Relaxed structures: IrO2

Films of IrO2 with (110) faces were cut to different thicknesses. Each has the bulk's composition, and bare surfaces. The in-plane lattice was held at the bulk's, and all atoms relaxed.

IrO2 (Pa-3), relaxed in PBEsol (GPAW):
{"group": "Pa-3", "cell": {"a": 4.859}, "sites": [["Ir", "4a", 0, 0, 0], ["O", "8c", 0.1506, 0.6506, 0.8494]]}

The (110) surface of IrO2 (Pa-3), 3.4 Å film, relaxed in PBEsol (GPAW):
12
Lattice="4.8583 0 0 0 6.8706 0 0 0 16.0992" pbc="T T F"
O 0.609 1.642 6.484
O 1.539 4.533 7.078
O 3.266 2.485 7.22
Ir 0.109 3.322 7.218
Ir 0.083 0.134 7.438
O 4.11 5.191 7.619
O 1.681 6.833 8.481
Ir 2.513 5.019 8.661
Ir 2.538 1.831 8.881
O 0.837 2.668 8.879
O 3.968 0.62 9.022
O 3.038 3.511 9.616

The (110) surface of IrO2 (Pa-3), 6.9 Å film, relaxed in PBEsol (GPAW):
24
Lattice="4.8583 0 0 0 6.8706 0 0 0 19.5474" pbc="T T F"
O 0.574 1.705 6.545
O 1.554 4.489 7.221
Ir 0.048 0.075 7.331
O 3.183 2.511 7.255
Ir 0.022 3.359 7.283
O 4.069 5.187 7.759
O 1.891 0.023 7.997
Ir 2.408 5.141 8.838
Ir 2.483 1.753 8.874
O 4.151 0.736 8.984
O 0.767 2.718 8.977
O 3.141 3.457 9.654
O 0.712 5.131 9.894
O 1.721 0.981 10.563
O 3.196 5.871 10.571
Ir 4.838 3.447 10.71
Ir 0.054 6.835 10.673
O 4.32 1.695 11.551
O 1.64 3.402 11.789
Ir 2.477 1.642 12.216
O 3.983 4.1 12.326
Ir 2.451 5.229 12.265
O 0.754 6.077 12.292
O 3.003 0.012 13.002
